Relaxed structures: HfZr3N4

A uniaxial stress strained HfZr3N4 along [100]. Positive strain is tensile. Indices refer to the conventional cell of the ordered crystal (C2/m). On the cubic axes of the simpler crystal in which Zr and Hf aren't told apart, [100] is of the type <332>. The atoms and the rest of the lattice relaxed, so that the only stress is the imposed one.

HfZr3N4 (C2/m), relaxed in PBE (VASP):
{"group": "C2/m", "cell": {"a": 10.752, "b": 3.235, "c": 5.616, "beta": 100.04}, "sites": [["Hf", "2d", 0, 0.5, 0.5], ["N", "4i", 0.1217, 0, 0.3802], ["N", "4i", 0.1228, 0.5, 0.8678], ["Zr", "2a", 0, 0, 0], ["Zr", "4i", 0.2486, 0.5, 0.247]]}

HfZr3N4 (C2/m), -1% uniaxial strain along [100], relaxed in r2SCAN (VASP):
{"group": "C2/m", "cell": {"a": 10.615, "b": 3.235, "c": 5.619, "beta": 100.0}, "sites": [["Hf", "2d", 0, 0.5, 0.5], ["N", "4i", 0.1216, 0, 0.3817], ["N", "4i", 0.1222, 0.5, 0.8656], ["Zr", "2a", 0, 0, 0], ["Zr", "4i", 0.2481, 0.5, 0.2454]]}

HfZr3N4 (C2/m), -1% uniaxial strain along [100], relaxed in PBE (VASP):
{"group": "C2/m", "cell": {"a": 10.644, "b": 3.245, "c": 5.63, "beta": 99.99}, "sites": [["Hf", "2d", 0, 0.5, 0.5], ["N", "4i", 0.122, 0, 0.3805], ["N", "4i", 0.1229, 0.5, 0.8674], ["Zr", "2a", 0, 0, 0], ["Zr", "4i", 0.2484, 0.5, 0.2466]]}

HfZr3N4 (C2/m), -2% uniaxial strain along [100], relaxed in r2SCAN (VASP):
{"group": "C2/m", "cell": {"a": 10.507, "b": 3.246, "c": 5.633, "beta": 99.97}, "sites": [["Hf", "2d", 0, 0.5, 0.5], ["N", "4i", 0.1218, 0, 0.382], ["N", "4i", 0.1223, 0.5, 0.8654], ["Zr", "2a", 0, 0, 0], ["Zr", "4i", 0.2479, 0.5, 0.2451]]}

HfZr3N4 (C2/m), -2% uniaxial strain along [100], relaxed in PBE (VASP):
{"group": "C2/m", "cell": {"a": 10.536, "b": 3.257, "c": 5.644, "beta": 99.95}, "sites": [["Hf", "2d", 0, 0.5, 0.5], ["N", "4i", 0.1221, 0, 0.3807], ["N", "4i", 0.1229, 0.5, 0.8672], ["Zr", "2a", 0, 0, 0], ["Zr", "4i", 0.2483, 0.5, 0.2463]]}

HfZr3N4 (C2/m), -3% uniaxial strain along [100], relaxed in r2SCAN (VASP):
{"group": "C2/m", "cell": {"a": 10.4, "b": 3.257, "c": 5.647, "beta": 99.94}, "sites": [["Hf", "2d", 0, 0.5, 0.5], ["N", "4i", 0.122, 0, 0.3822], ["N", "4i", 0.1223, 0.5, 0.8652], ["Zr", "2a", 0, 0, 0], ["Zr", "4i", 0.2478, 0.5, 0.2449]]}

HfZr3N4 (C2/m), -3% uniaxial strain along [100], relaxed in PBE (VASP):
{"group": "C2/m", "cell": {"a": 10.429, "b": 3.268, "c": 5.658, "beta": 99.92}, "sites": [["Hf", "2d", 0, 0.5, 0.5], ["N", "4i", 0.1223, 0, 0.3809], ["N", "4i", 0.1229, 0.5, 0.8671], ["Zr", "2a", 0, 0, 0], ["Zr", "4i", 0.2482, 0.5, 0.2461]]}

HfZr3N4 (C2/m), -3% uniaxial strain along [100], other dimensions held, relaxed in r2SCAN (VASP):
{"group": "C2/m", "cell": {"a": 10.4, "b": 3.225, "c": 5.6, "beta": 99.75}, "sites": [["Hf", "2d", 0, 0.5, 0.5], ["N", "4i", 0.1221, 0, 0.382], ["N", "4i", 0.1223, 0.5, 0.8655], ["Zr", "2a", 0, 0, 0], ["Zr", "4i", 0.2478, 0.5, 0.245]]}

HfZr3N4 (C2/m), -3% uniaxial strain along [100], other dimensions held, relaxed in PBE (VASP):
{"group": "C2/m", "cell": {"a": 10.429, "b": 3.235, "c": 5.611, "beta": 99.75}, "sites": [["Hf", "2d", 0, 0.5, 0.5], ["N", "4i", 0.1224, 0, 0.3807], ["N", "4i", 0.1229, 0.5, 0.8673], ["Zr", "2a", 0, 0, 0], ["Zr", "4i", 0.2482, 0.5, 0.2462]]}
